Computed properties of Ag3Pb3AuSb (Pmm2)

Ag3Pb3AuSb was modelled from Ag3In3SnSb (Pmm2; itself made from Ag3Sn by substitution) by replacing Sn by Au, then replacing In by Pb.

How was it computed?
PBEsol: plane-wave DFT, gave the structure
PET-OMAD-S: machine-learned potential, relaxed for itself

Computing times, on virtual CPUs of a shared Intel Xeon (Granite Rapids) server
Method | k-points | One run
PBEsol | 9×4×8 | 3.1 min on 2 CPUs
PET-OMAD-S | n/a | under 1 s on 1 CPU
One run is the wall time to compute the 8-atom cell from scratch, at fixed geometry with those k-points, plus any analysis of its bands, orbitals and charges, which differs between methods.

The density of states is a broadened average over interpolated bands, and can be 20% or more from the value at the Fermi level itself.

Where are the atoms?
The crystal is orthorhombic, Pmm2 (No. 25), with a = 4.587 Å, b = 8.960 Å, c = 4.625 Å. Its sites are Ag 1c (1/2, 0, 0.751), 2g (0, 0.182, 0.844); Pb 1b (0, 1/2, 0.068), 2h (1/2, 0.213, 0.261); Au 1a (0, 0, 0.354); Sb 1d (1/2, 1/2, 0.616).

What is known of its stability?
At 0 K, PET-OMAD-S finds a vibration that is very soft or unstable. In PBEsol it is unstable against its elements.

What does the calculation predict?
Formation energy (eV/atom): PBEsol gives 0.086, PET-OMAD-S gives 0.081
Volume per atom (Å³): PBEsol gives 23.76, PET-OMAD-S gives 23.32
Density of states at E_F (states/eV per atom): PBEsol gives 0.36

It has no band gap in PBEsol.